Relaxed structures: Sn2Ge6Se6TeS

In Sn2Ge6Se6TeS, every Ge atom was replaced by Cd, Hg or Pb. Each began in the structure of Sn2Ge6Se6TeS, and the atoms and the lattice relaxed within its symmetry.

Sn2Ge6Se6TeS (Imm2), unstable to distortion according to a learned potential, relaxed in r2SCAN (VASP):
{"group": "Imm2", "cell": {"a": 8.152, "b": 8.176, "c": 11.748}, "sites": [["Ge", "2a", 0, 0, 0.2793], ["Ge", "2b", 0, 0.5, 0.7481], ["Ge", "8e", 0.247, 0.2581, 0.5166], ["S", "2a", 0, 0, 0.4827], ["Se", "2a", 0, 0, 0.9929], ["Se", "2b", 0, 0.5, 0.4966], ["Se", "8e", 0.2497, 0.2379, 0.2333], ["Sn", "2a", 0, 0, 0.7556], ["Sn", "2b", 0, 0.5, 0.2589], ["Te", "2b", 0, 0.5, 0.9863]]}

Sn2Cd6Se6TeS (Imm2), unstable to distortion according to a learned potential, relaxed in PBEsol (GPAW):
{"group": "Imm2", "cell": {"a": 8.058, "b": 8.105, "c": 11.448}, "sites": [["Cd", "2a", 0, 0, 0.5072], ["Cd", "2b", 0, 0.5, 0.4924], ["Cd", "8e", 0.2493, 0.2587, 0.2505], ["S", "2a", 0, 0, 0.7446], ["Se", "2a", 0, 0, 0.2541], ["Se", "2b", 0, 0.5, 0.255], ["Se", "8e", 0.2409, 0.2481, 0.4997], ["Sn", "2a", 0, 0, 0.0015], ["Sn", "2b", 0, 0.5, 0.0022], ["Te", "2b", 0, 0.5, 0.7425]]}

Sn2Hg6Se6TeS (Imm2), unstable to distortion according to a learned potential, relaxed in PBEsol (GPAW):
{"group": "Imm2", "cell": {"a": 8.118, "b": 8.137, "c": 11.507}, "sites": [["Hg", "2a", 0, 0, 0.5032], ["Hg", "2b", 0, 0.5, 0.4933], ["Hg", "8e", 0.2486, 0.2562, 0.2503], ["S", "2a", 0, 0, 0.7561], ["Se", "2a", 0, 0, 0.249], ["Se", "2b", 0, 0.5, 0.2508], ["Se", "8e", 0.2481, 0.2526, 0.0003], ["Sn", "2a", 0, 0, 0.9959], ["Sn", "2b", 0, 0.5, 0.0041], ["Te", "2b", 0, 0.5, 0.7452]]}

Sn2Pb6Se6TeS (Imm2), relaxed in PBEsol (GPAW):
{"group": "Imm2", "cell": {"a": 8.596, "b": 8.597, "c": 12.179}, "sites": [["Pb", "2a", 0, 0, 0.2445], ["Pb", "2b", 0, 0.5, 0.7596], ["Pb", "8e", 0.2401, 0.2492, 0.0016], ["S", "2b", 0, 0.5, 0.9942], ["Se", "2a", 0, 0, 0.9941], ["Se", "2b", 0, 0.5, 0.492], ["Se", "8e", 0.2498, 0.2445, 0.7492], ["Sn", "2a", 0, 0, 0.7551], ["Sn", "2b", 0, 0.5, 0.2571], ["Te", "2a", 0, 0, 0.5002]]}

Sn2Cd6Se6TeS (Imm2), held on the lattice of Sn2Ge6Se6TeS, relaxed in r2SCAN (VASP):
{"group": "Imm2", "cell": {"a": 8.148, "b": 8.175, "c": 11.747}, "sites": [["Cd", "2a", 0, 0, 0.2412], ["Cd", "2b", 0, 0.5, 0.7621], ["Cd", "8e", 0.2398, 0.2503, 0.002], ["S", "2b", 0, 0.5, 0.9921], ["Se", "2a", 0, 0, 0.0032], ["Se", "2b", 0, 0.5, 0.4998], ["Se", "8e", 0.248, 0.2596, 0.7483], ["Sn", "2a", 0, 0, 0.7503], ["Sn", "2b", 0, 0.5, 0.2581], ["Te", "2a", 0, 0, 0.4921]]}

Sn2Cd6Se6TeS (Imm2), held on the lattice of Sn2Ge6Se6TeS, relaxed in PBEsol (GPAW):
{"group": "Imm2", "cell": {"a": 8.025, "b": 8.053, "c": 11.482}, "sites": [["Cd", "2a", 0, 0, 0.742], ["Cd", "2b", 0, 0.5, 0.2581], ["Cd", "8e", 0.2411, 0.2493, 0.5007], ["S", "2b", 0, 0.5, 0.495], ["Se", "2a", 0, 0, 0.5043], ["Se", "2b", 0, 0.5, 0.0035], ["Se", "8e", 0.2481, 0.2594, 0.2495], ["Sn", "2a", 0, 0, 0.2517], ["Sn", "2b", 0, 0.5, 0.7522], ["Te", "2a", 0, 0, 0.9924]]}
